Relaxed structures: PdNiGe

One point defect at a time was put into PdNiGe: Ge-on-Pd antisite (site 1 of 2); Pd vacancy (site 2 of 2). The perfect cell has 24 atoms. Its lattice was held, and the atoms relaxed.

A neutral Ge-on-Pd antisite (site 1 of 2) in PdNiGe (Pmn21), 24-atom cell, relaxed in PBEsol:
24
Lattice="-3.9179 5.4134 0 -3.9179 -5.4134 0 3.9179 0 7.4389" pbc="T T T"
Ni -5.877 2.27 0.338
Ni -1.959 2.418 0.348
Ge -5.877 -0.111 0.84
Ge -1.959 0.035 0.935
Pd -3.886 -1.641 1.51
Pd -3.949 3.772 1.51
Ni -3.874 1.081 2.348
Ni -0.044 1.081 2.348
Ge -1.959 -3.102 2.701
Ge -1.959 2.403 2.79
Pd -1.959 4.822 3.222
Pd -1.959 -0.664 3.302
Ni -3.857 -2.438 4.15
Ni -0.061 -2.438 4.15
Ge -3.919 -0.014 4.578
Ge 0.001 -0.014 4.578
Pd -1.959 1.57 5.16
Ge -1.959 -3.542 5.386
Ni 1.959 -0.968 5.928
Ni -1.959 -1.103 6.017
Ge 0.118 -2.3 6.553
Ge -0.118 3.113 6.553
Pd -0.009 -4.823 7.012
Pd 0.009 0.591 7.012

A neutral Pd vacancy (site 2 of 2) in PdNiGe (Pmn21), 24-atom cell, relaxed in PBEsol:
23
Lattice="-3.9179 5.4134 0 -3.9179 -5.4134 0 3.9179 0 7.4389" pbc="T T T"
Ni -5.891 2.308 0.444
Ni -1.945 2.308 0.444
Ge -5.707 -0.008 0.715
Ge -2.129 -0.008 0.715
Pd -3.918 -1.56 1.491
Pd -3.918 3.841 1.453
Ni -3.918 1.158 2.172
Ni 0 1.22 2.253
Ge -1.961 -2.951 2.84
Ge -1.957 2.462 2.84
Pd -1.894 -0.459 3.236
Pd -2.024 4.954 3.236
Ni 0 -2.341 4.137
Ni -3.918 -2.284 4.179
Ge -3.918 0.04 4.571
Ge 0 -0.05 4.858
Pd -2.012 -3.853 5.236
Pd -1.906 1.561 5.236
Ni -1.982 -1.172 6.031
Ni 1.982 -1.172 6.031
Ge 0 -2.44 6.55
Ge 0 2.789 6.591
Pd 0 -4.896 7.011
